Relaxed structures: TiMo5Ir2

A uniaxial stress strained TiMo5Ir2 along [100]. Positive strain is tensile. The atoms and the rest of the lattice relaxed, so that the only stress is the imposed one.

TiMo5Ir2 (P-4m2), relaxed in PBEsol (VASP):
{"group": "P-4m2", "cell": {"a": 4.954, "c": 4.91}, "sites": [["Ir", "2g", 0, 0.5, 0.2354], ["Mo", "1c", 0.5, 0.5, 0.5], ["Mo", "4j", 0, 0.2512, 0.7452], ["Ti", "1b", 0.5, 0.5, 0]]}

TiMo5Ir2 (P-4m2), +1.5% uniaxial strain along [100], relaxed in r2SCAN (VASP):
{"group": "Pmm2", "cell": {"a": 4.969, "b": 5.061, "c": 4.928}, "sites": [["Ir", "1b", 0, 0.5, 0.2334], ["Ir", "1c", 0.5, 0, 0.7655], ["Mo", "1d", 0.5, 0.5, 0.5011], ["Mo", "2e", 0.2505, 0, 0.2549], ["Mo", "2g", 0, 0.2513, 0.745], ["Ti", "1d", 0.5, 0.5, 0.0002]]}

TiMo5Ir2 (P-4m2), +1.5% uniaxial strain along [100], relaxed in PBEsol (VASP):
{"group": "Pmm2", "cell": {"a": 4.937, "b": 5.029, "c": 4.892}, "sites": [["Ir", "1b", 0, 0.5, 0.2354], ["Ir", "1c", 0.5, 0, 0.7636], ["Mo", "1d", 0.5, 0.5, 0.5009], ["Mo", "2e", 0.2506, 0, 0.2546], ["Mo", "2g", 0, 0.2513, 0.7455], ["Ti", "1d", 0.5, 0.5, 0]]}

TiMo5Ir2 (P-4m2), +3% uniaxial strain along [100], relaxed in r2SCAN (VASP):
{"group": "Pmm2", "cell": {"a": 4.952, "b": 5.136, "c": 4.912}, "sites": [["Ir", "1b", 0, 0.5, 0.2332], ["Ir", "1c", 0.5, 0, 0.7645], ["Mo", "1d", 0.5, 0.5, 0.5021], ["Mo", "2e", 0.2499, 0, 0.2547], ["Mo", "2g", 0, 0.2515, 0.7453], ["Ti", "1d", 0.5, 0.5, 0.0003]]}

TiMo5Ir2 (P-4m2), +3% uniaxial strain along [100], relaxed in PBEsol (VASP):
{"group": "Pmm2", "cell": {"a": 4.92, "b": 5.103, "c": 4.876}, "sites": [["Ir", "1b", 0, 0.5, 0.2354], ["Ir", "1c", 0.5, 0, 0.7624], ["Mo", "1d", 0.5, 0.5, 0.5016], ["Mo", "2e", 0.25, 0, 0.2544], ["Mo", "2g", 0, 0.2515, 0.746], ["Ti", "1d", 0.5, 0.5, 0.9998]]}

TiMo5Ir2 (P-4m2), +4.5% uniaxial strain along [100], relaxed in r2SCAN (VASP):
{"group": "Pmm2", "cell": {"a": 4.936, "b": 5.211, "c": 4.897}, "sites": [["Ir", "1b", 0, 0.5, 0.2329], ["Ir", "1c", 0.5, 0, 0.7634], ["Mo", "1d", 0.5, 0.5, 0.5032], ["Mo", "2e", 0.2491, 0, 0.2544], ["Mo", "2g", 0, 0.2517, 0.7456], ["Ti", "1d", 0.5, 0.5, 0.0003]]}

TiMo5Ir2 (P-4m2), +4.5% uniaxial strain along [100], relaxed in PBEsol (VASP):
{"group": "Pmm2", "cell": {"a": 4.903, "b": 5.177, "c": 4.86}, "sites": [["Ir", "1b", 0, 0.5, 0.2355], ["Ir", "1c", 0.5, 0, 0.7611], ["Mo", "1d", 0.5, 0.5, 0.5025], ["Mo", "2e", 0.2492, 0, 0.2542], ["Mo", "2g", 0, 0.2516, 0.7464], ["Ti", "1d", 0.5, 0.5, 0.9998]]}

TiMo5Ir2 (P-4m2), +4.5% uniaxial strain along [100], other dimensions held, relaxed in r2SCAN (VASP):
{"group": "Pmm2", "cell": {"a": 4.986, "b": 5.211, "c": 4.946}, "sites": [["Ir", "1b", 0, 0.5, 0.2324], ["Ir", "1c", 0.5, 0, 0.7646], ["Mo", "1d", 0.5, 0.5, 0.5028], ["Mo", "2e", 0.2495, 0, 0.2546], ["Mo", "2g", 0, 0.2517, 0.7453], ["Ti", "1d", 0.5, 0.5, 0.0004]]}

TiMo5Ir2 (P-4m2), +4.5% uniaxial strain along [100], other dimensions held, relaxed in PBEsol (VASP):
{"group": "Pmm2", "cell": {"a": 4.954, "b": 5.177, "c": 4.91}, "sites": [["Ir", "1b", 0, 0.5, 0.2348], ["Ir", "1c", 0.5, 0, 0.7623], ["Mo", "1d", 0.5, 0.5, 0.5022], ["Mo", "2e", 0.2497, 0, 0.2544], ["Mo", "2g", 0, 0.2516, 0.7459], ["Ti", "1d", 0.5, 0.5, 0]]}
